Relaxed structures: RhSi

In RhSi, one Si atom in 16 was replaced by Ga or Sb. All runs used one cell of 32 atoms, in which the atoms and the lattice relaxed.

RhSi (P213), relaxed in PBE (VASP):
{"group": "P2_13", "cell": {"a": 4.717}, "sites": [["Rh", "4a", 0.1528, 0.1528, 0.1528], ["Si", "4a", 0.1581, 0.3419, 0.6581]]}

Ga substituting for Si in RhSi (P213), 1 in 16, relaxed in PBE (VASP):
{"group": "R3", "cell": {"a": 13.355, "c": 8.217}, "sites": [["Ga", "3a", 0, 0, 0.4081], ["Rh", "3a", 0, 0, 0.0956], ["Rh", "9b", 0.0009, 0.5012, 0.0997], ["Rh", "9b", 0.0162, 0.6334, 0.6334], ["Rh", "9b", 0.0176, 0.1365, 0.6385], ["Rh", "9b", 0.0322, 0.2152, 0.9679], ["Rh", "9b", 0.179, 0.4618, 0.9636], ["Si", "9b", 0.0008, 0.5012, 0.4081], ["Si", "9b", 0.0529, 0.3564, 0.1971], ["Si", "9b", 0.0529, 0.8566, 0.1969], ["Si", "9b", 0.1369, 0.1147, 0.8631], ["Si", "9b", 0.1461, 0.6981, 0.1973]]}

Ga substituting for Si in RhSi (P213), 1 in 16, relaxed in r2SCAN (VASP):
{"group": "R3", "cell": {"a": 13.264, "c": 8.157}, "sites": [["Ga", "3a", 0, 0, 0.4078], ["Rh", "3a", 0, 0, 0.0953], ["Rh", "9b", 0.0009, 0.501, 0.0987], ["Rh", "9b", 0.0171, 0.6338, 0.6339], ["Rh", "9b", 0.0181, 0.1366, 0.6383], ["Rh", "9b", 0.032, 0.2155, 0.9681], ["Rh", "9b", 0.1798, 0.4623, 0.9641], ["Si", "9b", 0.0007, 0.5011, 0.408], ["Si", "9b", 0.0528, 0.8564, 0.197], ["Si", "9b", 0.0528, 0.3562, 0.1972], ["Si", "9b", 0.1367, 0.1146, 0.8632], ["Si", "9b", 0.1461, 0.6981, 0.1972]]}

Sb substituting for Si in RhSi (P213), 1 in 16, relaxed in PBE (VASP):
{"group": "R3", "cell": {"a": 13.413, "c": 8.276}, "sites": [["Rh", "3a", 0, 0, 0.0857], ["Rh", "9b", 0.0028, 0.5031, 0.0967], ["Rh", "9b", 0.0184, 0.6328, 0.6332], ["Rh", "9b", 0.0191, 0.1382, 0.6432], ["Rh", "9b", 0.0297, 0.2163, 0.9691], ["Rh", "9b", 0.1796, 0.461, 0.9652], ["Sb", "3a", 0, 0, 0.4061], ["Si", "9b", 0.0001, 0.5006, 0.4077], ["Si", "9b", 0.0521, 0.3559, 0.1976], ["Si", "9b", 0.0551, 0.8543, 0.1909], ["Si", "9b", 0.1381, 0.1158, 0.8645], ["Si", "9b", 0.1423, 0.7001, 0.2013]]}

Sb substituting for Si in RhSi (P213), 1 in 16, relaxed in r2SCAN (VASP):
{"group": "R3", "cell": {"a": 13.323, "c": 8.218}, "sites": [["Rh", "3a", 0, 0, 0.3358], ["Rh", "9b", 0.0027, 0.5028, 0.3465], ["Rh", "9b", 0.0185, 0.633, 0.8833], ["Rh", "9b", 0.0196, 0.1382, 0.893], ["Rh", "9b", 0.0299, 0.2166, 0.219], ["Rh", "9b", 0.1803, 0.4615, 0.2154], ["Sb", "3a", 0, 0, 0.656], ["Si", "9b", 0.0001, 0.5006, 0.6575], ["Si", "9b", 0.0522, 0.3557, 0.4477], ["Si", "9b", 0.0551, 0.8542, 0.4409], ["Si", "9b", 0.1381, 0.1158, 0.1146], ["Si", "9b", 0.1424, 0.7001, 0.4514]]}
